Computed properties of IrPtCu9Al (Imm2)

The starting structure is that of Cu3Al (Fm-3m), with 1/3 of the Al replaced by Ir and 1/3 of the Al replaced by Pt in one ordered arrangement.

The geometry is from LDA (VASP, 500 eV cutoff) under symmetry constraints. Values from the machine-learned potential MACE-MPA-0 follow a separate relaxation.

Computing times, on virtual CPUs of a shared server
Method | k-points | One run
LDA (VASP) | 9×9×9 | 3.6 min on 8 CPUs
MACE-MPA-0 | n/a | under 1 s on 1 CPU
One run is the wall time to compute the 12-atom cell from scratch, at fixed geometry with those k-points, plus any analysis of its bands, orbitals and charges, which differs between methods.

The density of states is a broadened average over interpolated bands, and can be 20% or more from the value at the Fermi level itself.

The crystal is orthorhombic (Imm2). Its primitive cell in extended XYZ format, in Å:
12
Lattice="0 -3.6626 0 -7.2148 0 0 3.6074 1.8313 -5.3757" pbc="T T T"
Al 0 0 -0.007
Cu 0 -1.831 -5.366
Cu 1.821 0 -5.364
Cu -1.821 0 -5.364
Cu 0 -1.831 -1.756
Cu -5.421 0 -1.773
Cu -1.793 0 -1.773
Cu -3.607 0 -3.633
Cu -1.8 -1.831 -3.609
Cu 1.8 -1.831 -3.609
Ir 0 0 -3.571
Pt -3.607 -1.831 -1.804

At 0 K, MACE-MPA-0 finds no imaginary vibration in a supercell of 48 atoms.

Property | LDA | MACE-MPA-0
Formation energy (eV/atom) | −0.073 | −0.065
Volume per atom (Å³) | 11.84 | 12.68
Bulk modulus (GPa) | n/a | 149
Density of states within 0.4 eV of E_F (states/eV per atom) | 0.38 | n/a

It has no band gap in LDA, and the states at the Fermi level are mainly Cu d and Ir d.